Mn2Fe7 (P-31m)

Mn2Fe7 was built from Co2Ni7 (P-31m) by replacing Ni by Fe, then replacing Co by Mn.

How was it computed?
Structure relaxed by r2SCAN in our DFT code. Relaxed separately: the hybrid HSEsol (our DFT code), PBEsol (our DFT code) and the machine-learned potential PET-OMat-S.

Computing times, on virtual CPUs of a shared AMD EPYC server
Method | k-points | One run
r2SCAN (our DFT code) | 9×9×6 | 42 s on 1 CPU
PBEsol (our DFT code) | 9×9×6 | 32 s on 1 CPU
TM (VASP) | 9×9×6 | not given
LAK (VASP) | 9×9×6 | not given
HSEsol (our DFT code) | 9×9×6 | 42 s on 8 CPUs
PET-OMat-S | n/a | under 1 s on 1 CPU
PBEsol+DMFT (w2dynamics) | 10×10×6 | not given
One run is the wall time to compute the 9-atom cell from scratch, at fixed geometry with those k-points, plus any analysis of its bands, orbitals and charges, which differs between methods. DMFT's k-points and times are for primitive cells, which can have fewer atoms, and one run covers its bands and all the iterations of its loop.

The properties listed below are for a state without spin. A further run found that under PBEsol a magnetic state lies lower, so the missing moment comes from the set-up and isn't that functional's prediction. Bulk Mn2Fe7 was computed without spin, since parallel spins gain little or nothing in it. At its relaxed geometry under PBEsol, an antiparallel start keeps its moments and ends about 20 meV per magnetic atom lower, so the moment, gap and stability given are not the ground state's. The formation energy's elemental references include antiferromagnetic fcc Mn. HSEsol tends to make a metal's bands too wide and its moments too large, so a GGA is often nearer to measurement. HSEsol is HSE06's screened hybrid on PBEsol in place of PBE. The density of states is a broadened average over interpolated bands, and can be 20% or more from the value at the Fermi level itself.

Where are the atoms?
The crystal is trigonal, P-31m (No. 162), with a = 4.194 Å, c = 5.927 Å. Its sites are Mn 2c (1/3, 2/3, 0); Fe 1a (0, 0, 0), 6k (0, 0.3330, 0.333).

What does the calculation predict?
Formation energy (eV/atom): r2SCAN gives 0.687, PBEsol gives 0.037, PET-OMat-S gives 0.079
Volume per atom (Å³): r2SCAN gives 10.03, HSEsol gives 9.55, PBEsol gives 9.97, PET-OMat-S gives 10.76
Bulk modulus (GPa): PBEsol gives 319, PET-OMat-S gives 15
Density of states at E_F (states/eV per atom): r2SCAN gives 1.57, HSEsol gives 0.93, PBEsol gives 1.62
Shear modulus (GPa): PBEsol gives 175, PET-OMat-S gives 71
Debye temperature from elasticity (K): PBEsol gives 669, PET-OMat-S gives 411
Highest phonon at Γ (cm⁻¹): r2SCAN gives 291, PBEsol gives 293, PET-OMat-S gives 241

It has no band gap in r2SCAN, and the states at the Fermi level are mainly Fe d and Mn d. It has none in HSEsol either. Dynamical mean-field theory (PBEsol+DMFT in w2dynamics; U = 6.6 eV and J = 0.82 eV on Fe d; U = 6 eV and J = 0.76 eV on Mn d) describes the paramagnet at 600 K. Such results depend on U and J. The paramagnet is a Fermi liquid. It has a mass enhancement of 1.9 and no large unscreened d moment.

What is known of its stability?
At 0 K, r2SCAN finds no imaginary vibration at the zone centre. In r2SCAN it is unstable against its elements, as long as it has no moment.